Relaxed structures: Ti2CN

Films of Ti2CN with (10-10) faces were cut to different thicknesses. Each has the bulk's composition, and bare surfaces. Indices refer to the conventional cell of the ordered crystal (R-3m). On the cubic axes of the simpler crystal in which C and N aren't told apart, (10-10) is of the type {211}. The in-plane lattice was held at the bulk's, and all atoms relaxed.

The (10-10) surface of Ti2CN (R-3m), 4.3 Å film, relaxed in PBEsol:
20
Lattice="3.0024 0 0 0 14.7357 0 0 0 16.4667" pbc="T T F"
N 1.501 9.418 6.079
Ti 1.501 13.815 6.514
Ti 0 8.518 6.83
C 0 12.532 6.824
C 1.501 2.892 7.196
Ti 1.501 5.601 7.166
Ti 1.501 11.005 7.337
Ti 0 1.617 7.568
N 1.501 0 8.233
N 0 4.915 8.177
C 1.501 7.368 8.233
N 0 9.821 8.29
Ti 0 13.119 8.899
Ti 1.501 3.73 9.129
Ti 1.501 9.135 9.301
C 1.501 11.844 9.271
C 0 2.204 9.643
Ti 0 6.218 9.637
Ti 1.501 0.921 9.952
N 1.501 5.318 10.388
